Computed properties of Li4NaF5 (I4/mmm)

Li4NaF5 was modelled from Li4AgF5 (I4/mmm; itself made from LiF by substitution) by replacing Ag by Na.

PBEsol: plane-wave DFT (our DFT code), gave the structure
HSE06: hybrid DFT (our DFT code), at the PBEsol geometry
SevenNet-l3i5: machine-learned potential, relaxed for itself
r2SCAN: meta-GGA DFT (VASP), at the PBEsol geometry

Computing times, on virtual CPUs of a shared Intel Xeon (Granite Rapids) server
Method | k-points | One run
PBEsol (our DFT code) | 9×9×9 | 41 s on 1 CPU
r2SCAN (VASP) | 9×9×9 | not given
HSE06 (our DFT code) | 5×5×5 | 2 min on 1 CPU
SevenNet-l3i5 | n/a | under 1 s on 1 CPU
One run is the wall time to compute the 10-atom cell from scratch, at fixed geometry with those k-points, plus any analysis of its bands, orbitals and charges, which differs between methods.

Property | Method and value
Band gap (eV) | PBEsol gives 7.82, HSE06 gives 10.24, r2SCAN gives 9.01
Formation energy (eV/atom) | PBEsol gives −2.862, SevenNet-l3i5 gives −2.891
Volume per atom (Å³) | PBEsol gives 9.14, SevenNet-l3i5 gives 9.65
Bulk modulus (GPa) | PBEsol gives 62, SevenNet-l3i5 gives 55
Harmonic-mean electron mass (m_e) | PBEsol gives 0.832
Shear modulus (GPa) | PBEsol gives 43, SevenNet-l3i5 gives 36
Highest TO phonon at Γ (cm⁻¹) | PBEsol gives 592, SevenNet-l3i5 gives 522

In PBEsol the gap is direct; the valence edge is mainly F p; the conduction edge is mainly Li s, Na s and F s.

At 0 K, PBEsol finds no imaginary vibration at the zone centre, though SevenNet-l3i5 finds it unstable, with imaginary vibration in a supercell of 40 atoms (down to 94i cm⁻¹).

The crystal is tetragonal, I4/mmm (No. 139), with a = 2.984 Å, c = 20.532 Å. Its sites are Li 4e (0, 0, 0.2971), 4e (0, 0, 0.1082); F 4e (0, 0, 0.3910), 2a (0, 0, 0), 4e (0, 0, 0.2027); Na 2b (0, 0, 1/2). Na has 6 F at 2.11 to 2.24 Å; Li has 6 F at 1.93 to 2.22 Å.